Relaxed structures: BaSrZr2O6

In BaSrZr2O6, a fraction x of the Sr atoms was replaced by Ca. Every composition used one cell of 20 atoms with 2 of these sites, and the atoms and the lattice relaxed.

Ba2SrCaZr4O12 (I4/mmm), unstable to distortion according to a learned potential, relaxed in r2SCAN (VASP):
{"group": "I4/mmm", "cell": {"a": 5.897, "c": 16.672}, "sites": [["Ba", "4e", 0, 0, 0.2509], ["Ca", "2b", 0, 0, 0.5], ["O", "4c", 0, 0.5, 0], ["O", "4d", 0, 0.5, 0.25], ["O", "16m", 0.2489, 0.2489, 0.3792], ["Sr", "2a", 0, 0, 0], ["Zr", "8g", 0, 0.5, 0.1228]]}
